Relaxed structures: Sr2SnO4

A uniaxial stress strained Sr2SnO4 along [001]. Positive strain is tensile. The atoms and the rest of the lattice relaxed, so that the only stress is the imposed one.

Sr2SnO4 (P42/ncm), relaxed in HSE06 (VASP):
{"group": "P4_2/ncm", "origin": 2, "cell": {"a": 5.783, "c": 12.467}, "sites": [["O", "4a", 0.25, 0.75, 0], ["O", "4e", 0.25, 0.25, 0.0266], ["O", "8i", 0.0393, 0.0393, 0.8375], ["Sn", "4d", 0, 0, 0], ["Sr", "8i", 0.0131, 0.0131, 0.3532]]}

Sr2SnO4 (P42/ncm), relaxed in PBEsol (VASP):
{"group": "P4_2/ncm", "origin": 2, "cell": {"a": 5.796, "c": 12.384}, "sites": [["O", "4a", 0.25, 0.75, 0], ["O", "4e", 0.25, 0.25, 0.0299], ["O", "8i", 0.0431, 0.0431, 0.8362], ["Sn", "4d", 0, 0, 0], ["Sr", "8i", 0.0144, 0.0144, 0.3534]]}

Sr2SnO4 (P42/ncm), relaxed in BEEF-vdW (VASP):
{"group": "P4_2/ncm", "origin": 2, "cell": {"a": 5.891, "c": 12.6}, "sites": [["O", "4a", 0.25, 0.75, 0], ["O", "4e", 0.25, 0.25, 0.0302], ["O", "8i", 0.0429, 0.0429, 0.8369], ["Sn", "4d", 0, 0, 0], ["Sr", "8i", 0.0138, 0.0138, 0.3531]]}

Sr2SnO4 (P42/ncm), -1% uniaxial strain along [001], relaxed in HSE06 (VASP):
{"group": "P4_2/ncm", "origin": 2, "cell": {"a": 5.804, "c": 12.343}, "sites": [["O", "4a", 0.25, 0.75, 0], ["O", "4e", 0.25, 0.25, 0.0276], ["O", "8i", 0.0413, 0.0413, 0.837], ["Sn", "4d", 0, 0, 0], ["Sr", "8i", 0.0143, 0.0143, 0.3536]]}

Sr2SnO4 (P42/ncm), -1% uniaxial strain along [001], relaxed in PBEsol (VASP):
{"group": "P4_2/ncm", "origin": 2, "cell": {"a": 5.817, "c": 12.26}, "sites": [["O", "4a", 0.25, 0.75, 0], ["O", "4e", 0.25, 0.25, 0.0308], ["O", "8i", 0.045, 0.045, 0.8357], ["Sn", "4d", 0, 0, 0], ["Sr", "8i", 0.0156, 0.0156, 0.3539]]}

Sr2SnO4 (P42/ncm), -1% uniaxial strain along [001], relaxed in r2SCAN (VASP):
{"group": "P4_2/ncm", "origin": 2, "cell": {"a": 5.801, "c": 12.412}, "sites": [["O", "4a", 0.25, 0.75, 0], ["O", "4e", 0.25, 0.25, 0.0258], ["O", "8i", 0.0383, 0.0383, 0.8367], ["Sn", "4d", 0, 0, 0], ["Sr", "8i", 0.0127, 0.0127, 0.3536]]}

Sr2SnO4 (P42/ncm), -0.5% uniaxial strain along [001], relaxed in HSE06 (VASP):
{"group": "P4_2/ncm", "origin": 2, "cell": {"a": 5.794, "c": 12.406}, "sites": [["O", "4a", 0.25, 0.75, 0], ["O", "4e", 0.25, 0.25, 0.0271], ["O", "8i", 0.0402, 0.0402, 0.8373], ["Sn", "4d", 0, 0, 0], ["Sr", "8i", 0.0137, 0.0137, 0.3534]]}

Sr2SnO4 (P42/ncm), -0.5% uniaxial strain along [001], relaxed in PBEsol (VASP):
{"group": "P4_2/ncm", "origin": 2, "cell": {"a": 5.806, "c": 12.322}, "sites": [["O", "4a", 0.25, 0.75, 0], ["O", "4e", 0.25, 0.25, 0.0304], ["O", "8i", 0.044, 0.044, 0.836], ["Sn", "4d", 0, 0, 0], ["Sr", "8i", 0.015, 0.015, 0.3536]]}

Sr2SnO4 (P42/ncm), -0.5% uniaxial strain along [001], relaxed in r2SCAN (VASP):
{"group": "P4_2/ncm", "origin": 2, "cell": {"a": 5.791, "c": 12.475}, "sites": [["O", "4a", 0.25, 0.75, 0], ["O", "4e", 0.25, 0.25, 0.0252], ["O", "8i", 0.0372, 0.0372, 0.837], ["Sn", "4d", 0, 0, 0], ["Sr", "8i", 0.012, 0.012, 0.3534]]}

Sr2SnO4 (P42/ncm), +0.5% uniaxial strain along [001], relaxed in HSE06 (VASP):
{"group": "P4_2/ncm", "origin": 2, "cell": {"a": 5.773, "c": 12.53}, "sites": [["O", "4a", 0.25, 0.75, 0], ["O", "4e", 0.25, 0.25, 0.0261], ["O", "8i", 0.0383, 0.0383, 0.8378], ["Sn", "4d", 0, 0, 0], ["Sr", "8i", 0.0125, 0.0125, 0.353]]}

Sr2SnO4 (P42/ncm), +0.5% uniaxial strain along [001], relaxed in PBEsol (VASP):
{"group": "P4_2/ncm", "origin": 2, "cell": {"a": 5.786, "c": 12.446}, "sites": [["O", "4a", 0.25, 0.75, 0], ["O", "4e", 0.25, 0.25, 0.0295], ["O", "8i", 0.0422, 0.0422, 0.8365], ["Sn", "4d", 0, 0, 0], ["Sr", "8i", 0.0138, 0.0138, 0.3531]]}

Sr2SnO4 (P42/ncm), +0.5% uniaxial strain along [001], relaxed in r2SCAN (VASP):
{"group": "P4_2/ncm", "origin": 2, "cell": {"a": 5.771, "c": 12.6}, "sites": [["O", "4a", 0.25, 0.75, 0], ["O", "4e", 0.25, 0.25, 0.0241], ["O", "8i", 0.0351, 0.0351, 0.8375], ["Sn", "4d", 0, 0, 0], ["Sr", "8i", 0.0108, 0.0108, 0.353]]}

Sr2SnO4 (P42/ncm), +1% uniaxial strain along [001], relaxed in HSE06 (VASP):
{"group": "P4_2/ncm", "origin": 2, "cell": {"a": 5.763, "c": 12.593}, "sites": [["O", "4a", 0.25, 0.75, 0], ["O", "4e", 0.25, 0.25, 0.0256], ["O", "8i", 0.0373, 0.0373, 0.838], ["Sn", "4d", 0, 0, 0], ["Sr", "8i", 0.0119, 0.0119, 0.3528]]}

Sr2SnO4 (P42/ncm), +1% uniaxial strain along [001], relaxed in PBEsol (VASP):
{"group": "P4_2/ncm", "origin": 2, "cell": {"a": 5.776, "c": 12.508}, "sites": [["O", "4a", 0.25, 0.75, 0], ["O", "4e", 0.25, 0.25, 0.0291], ["O", "8i", 0.0413, 0.0413, 0.8367], ["Sn", "4d", 0, 0, 0], ["Sr", "8i", 0.0132, 0.0132, 0.3529]]}

Sr2SnO4 (P42/ncm), +1% uniaxial strain along [001], relaxed in r2SCAN (VASP):
{"group": "P4_2/ncm", "origin": 2, "cell": {"a": 5.761, "c": 12.663}, "sites": [["O", "4a", 0.25, 0.75, 0], ["O", "4e", 0.25, 0.25, 0.0236], ["O", "8i", 0.0341, 0.0341, 0.8377], ["Sn", "4d", 0, 0, 0], ["Sr", "8i", 0.0103, 0.0103, 0.3528]]}

Sr2SnO4 (P42/ncm), +1% uniaxial strain along [001], relaxed in BEEF-vdW (VASP):
{"group": "P4_2/ncm", "origin": 2, "cell": {"a": 5.87, "c": 12.726}, "sites": [["O", "4a", 0.25, 0.75, 0], ["O", "4e", 0.25, 0.25, 0.0293], ["O", "8i", 0.0411, 0.0411, 0.8374], ["Sn", "4d", 0, 0, 0], ["Sr", "8i", 0.0126, 0.0126, 0.3527]]}

Sr2SnO4 (P42/ncm), +1% uniaxial strain along [001], other dimensions held, relaxed in HSE06 (VASP):
{"group": "P4_2/ncm", "origin": 2, "cell": {"a": 5.783, "c": 12.593}, "sites": [["O", "4a", 0.25, 0.75, 0], ["O", "4e", 0.25, 0.25, 0.0259], ["O", "8i", 0.0381, 0.0381, 0.8382], ["Sn", "4d", 0, 0, 0], ["Sr", "8i", 0.0125, 0.0125, 0.353]]}

Sr2SnO4 (P42/ncm), +1% uniaxial strain along [001], other dimensions held, relaxed in PBEsol (VASP):
{"group": "P4_2/ncm", "origin": 2, "cell": {"a": 5.796, "c": 12.508}, "sites": [["O", "4a", 0.25, 0.75, 0], ["O", "4e", 0.25, 0.25, 0.0293], ["O", "8i", 0.0419, 0.0419, 0.8368], ["Sn", "4d", 0, 0, 0], ["Sr", "8i", 0.0137, 0.0137, 0.3531]]}

Sr2SnO4 (P42/ncm), +1% uniaxial strain along [001], other dimensions held, relaxed in r2SCAN (VASP):
{"group": "P4_2/ncm", "origin": 2, "cell": {"a": 5.781, "c": 12.663}, "sites": [["O", "4a", 0.25, 0.75, 0], ["O", "4e", 0.25, 0.25, 0.024], ["O", "8i", 0.035, 0.035, 0.8378], ["Sn", "4d", 0, 0, 0], ["Sr", "8i", 0.0107, 0.0107, 0.3529]]}
